Relaxed structures: Ir8Rh2Co

Films of Ir8Rh2Co were cut with (001) or (100) faces. Each has the bulk's composition, and bare surfaces. Indices refer to the conventional cell of the ordered crystal (C2/m). The in-plane lattice was held at the bulk's, and all atoms relaxed.

The (100) surface of Ir8Rh2Co (C2/m), 13.2 Å film, spin-polarized, relaxed in r2SCAN:
22
Lattice="3.8154 0 0 0 6.0265 0 0 0 25.6244" pbc="T T F"
Rh 0 4.864 6.595
Ir 1.908 0.627 7.242
Ir 0 2.397 7.741
Ir 1.908 4.23 8.254
Ir 0 0.042 8.923
Co 1.908 1.849 9.496
Ir 0 3.605 10.071
Ir 1.908 5.422 10.697
Ir 0 1.226 11.289
Ir 1.908 3.024 11.88
Rh 0 4.816 12.528
Rh 1.908 0.624 13.097
Ir 0 2.416 13.745
Ir 1.908 4.214 14.335
Ir 0 0.017 14.927
Ir 1.908 1.835 15.553
Co 0 3.591 16.128
Ir 1.908 5.397 16.701
Ir 0 1.209 17.37
Ir 1.908 3.043 17.884
Ir 0 4.812 18.382
Rh 1.908 0.576 19.029

The (100) surface of Ir8Rh2Co (C2/m), 13.2 Å film, spin-polarized, relaxed in PBEsol:
22
Lattice="3.7866 0 0 0 5.9985 0 0 0 25.6244" pbc="T T F"
Rh 0 4.836 6.626
Ir 1.893 0.627 7.253
Ir 0 2.382 7.778
Ir 1.893 4.209 8.275
Ir 0 0.04 8.937
Co 1.893 1.843 9.52
Ir 0 3.583 10.086
Ir 1.893 5.396 10.699
Ir 0 1.226 11.285
Ir 1.893 3.011 11.888
Rh 0 4.795 12.533
Rh 1.893 0.619 13.092
Ir 0 2.403 13.736
Ir 1.893 4.188 14.339
Ir 0 0.018 14.925
Ir 1.893 1.831 15.538
Co 0 3.572 16.104
Ir 1.893 5.375 16.687
Ir 0 1.205 17.35
Ir 1.893 3.032 17.846
Ir 0 4.787 18.372
Rh 1.893 0.579 18.998
